Relaxed structures: InAl4Sb5

In InAl4Sb5, every Al atom was replaced by B or Ga. Each began in the structure of InAl4Sb5, and the atoms and the lattice relaxed within its symmetry.

InB4Sb5 (R3m), unstable to distortion according to a learned potential, relaxed in r2SCAN (VASP):
{"group": "R3m", "cell": {"a": 3.639, "c": 56.863}, "sites": [["B", "3a", 0, 0, 0.0196], ["B", "3a", 0, 0, 0.1815], ["B", "3a", 0, 0, 0.4068], ["B", "3a", 0, 0, 0.7939], ["In", "3a", 0, 0, 0.6168], ["Sb", "3a", 0, 0, 0.0591], ["Sb", "3a", 0, 0, 0.221], ["Sb", "3a", 0, 0, 0.4466], ["Sb", "3a", 0, 0, 0.6709], ["Sb", "3a", 0, 0, 0.8339]]}

InB4Sb5 (R3m), unstable to distortion according to a learned potential, relaxed in PBEsol (VASP):
{"group": "R3m", "cell": {"a": 3.63, "c": 55.022}, "sites": [["B", "3a", 0, 0, 0.0175], ["B", "3a", 0, 0, 0.1838], ["B", "3a", 0, 0, 0.4062], ["B", "3a", 0, 0, 0.7948], ["In", "3a", 0, 0, 0.6128], ["Sb", "3a", 0, 0, 0.0582], ["Sb", "3a", 0, 0, 0.2248], ["Sb", "3a", 0, 0, 0.4472], ["Sb", "3a", 0, 0, 0.6687], ["Sb", "3a", 0, 0, 0.8361]]}

InB4Sb5 (R3m), unstable to distortion according to a learned potential, relaxed in LDA (CP2K):
{"group": "R3m", "cell": {"a": 3.606, "c": 54.366}, "sites": [["B", "3a", 0, 0, 0.0172], ["B", "3a", 0, 0, 0.1837], ["B", "3a", 0, 0, 0.4059], ["B", "3a", 0, 0, 0.7946], ["In", "3a", 0, 0, 0.6134], ["Sb", "3a", 0, 0, 0.0582], ["Sb", "3a", 0, 0, 0.225], ["Sb", "3a", 0, 0, 0.4471], ["Sb", "3a", 0, 0, 0.669], ["Sb", "3a", 0, 0, 0.836]]}

InGa4Sb5 (R3m), relaxed in LDA (CP2K):
{"group": "R3m", "cell": {"a": 4.346, "c": 53.174}, "sites": [["Ga", "3a", 0, 0, 0.0021], ["Ga", "3a", 0, 0, 0.1977], ["Ga", "3a", 0, 0, 0.4006], ["Ga", "3a", 0, 0, 0.7992], ["In", "3a", 0, 0, 0.6005], ["Sb", "3a", 0, 0, 0.0515], ["Sb", "3a", 0, 0, 0.2469], ["Sb", "3a", 0, 0, 0.45], ["Sb", "3a", 0, 0, 0.6529], ["Sb", "3a", 0, 0, 0.8486]]}

InGa4Sb5 (R3m), held on the lattice of InAl4Sb5, relaxed in r2SCAN (VASP):
{"group": "R3m", "cell": {"a": 4.424, "c": 54.191}, "sites": [["Ga", "3a", 0, 0, 0.2007], ["Ga", "3a", 0, 0, 0.5993], ["Ga", "3a", 0, 0, 0.8022], ["Ga", "3a", 0, 0, 0.9979], ["In", "3a", 0, 0, 0.3996], ["Sb", "3a", 0, 0, 0.1514], ["Sb", "3a", 0, 0, 0.3472], ["Sb", "3a", 0, 0, 0.55], ["Sb", "3a", 0, 0, 0.753], ["Sb", "3a", 0, 0, 0.9486]]}

InGa4Sb5 (R3m), held on the lattice of InAl4Sb5, relaxed in PBEsol (VASP):
{"group": "R3m", "cell": {"a": 4.412, "c": 53.984}, "sites": [["Ga", "3a", 0, 0, 0.0021], ["Ga", "3a", 0, 0, 0.1977], ["Ga", "3a", 0, 0, 0.4006], ["Ga", "3a", 0, 0, 0.7992], ["In", "3a", 0, 0, 0.6005], ["Sb", "3a", 0, 0, 0.0515], ["Sb", "3a", 0, 0, 0.247], ["Sb", "3a", 0, 0, 0.45], ["Sb", "3a", 0, 0, 0.6529], ["Sb", "3a", 0, 0, 0.8486]]}

InGa4Sb5 (R3m), held on the lattice of InAl4Sb5, relaxed in LDA (CP2K):
{"group": "R3m", "cell": {"a": 4.366, "c": 53.429}, "sites": [["Ga", "3a", 0, 0, 0.0021], ["Ga", "3a", 0, 0, 0.1977], ["Ga", "3a", 0, 0, 0.4007], ["Ga", "3a", 0, 0, 0.7992], ["In", "3a", 0, 0, 0.6005], ["Sb", "3a", 0, 0, 0.0515], ["Sb", "3a", 0, 0, 0.247], ["Sb", "3a", 0, 0, 0.45], ["Sb", "3a", 0, 0, 0.6529], ["Sb", "3a", 0, 0, 0.8486]]}
